Relaxed structures: Ba2HfReO6

Shear strain was applied to Ba2HfReO6 between [110] and [001]. The strain is the decrease of the right angle between them, in hundredths of a radian. Only the atoms relaxed in the strained cells.

Ba2HfReO6 (P4/mmm), +1.12% shear strain between [110] and [001], relaxed in PBE (GPAW):
{"group": "C2/m", "cell": {"a": 5.811, "b": 5.81, "c": 8.349, "beta": 90.64}, "sites": [["Ba", "4i", 0.0007, 0, 0.7541], ["Hf", "2d", 0, 0.5, 0.5], ["O", "4e", 0.25, 0.25, 0], ["O", "4f", 0.25, 0.25, 0.5], ["O", "4i", 0.0009, 0.5, 0.7541], ["Re", "2b", 0, 0.5, 0]]}

Ba2HfReO6 (P4/mmm), +2.25% shear strain between [110] and [001], relaxed in PBE (GPAW):
{"group": "C2/m", "cell": {"a": 5.811, "b": 5.81, "c": 8.35, "beta": 91.29}, "sites": [["Ba", "4i", 0.0014, 0, 0.7541], ["Hf", "2d", 0, 0.5, 0.5], ["O", "4e", 0.25, 0.25, 0], ["O", "4f", 0.25, 0.25, 0.5], ["O", "4i", 0.0017, 0.5, 0.7541], ["Re", "2b", 0, 0.5, 0]]}

Ba2HfReO6 (P4/mmm), +3.38% shear strain between [110] and [001], relaxed in PBE (GPAW):
{"group": "C2/m", "cell": {"a": 5.811, "b": 5.81, "c": 8.351, "beta": 91.94}, "sites": [["Ba", "4i", 0.0021, 0, 0.754], ["Hf", "2d", 0, 0.5, 0.5], ["O", "4e", 0.25, 0.25, 0], ["O", "4f", 0.25, 0.25, 0.5], ["O", "4i", 0.0026, 0.5, 0.7541], ["Re", "2b", 0, 0.5, 0]]}
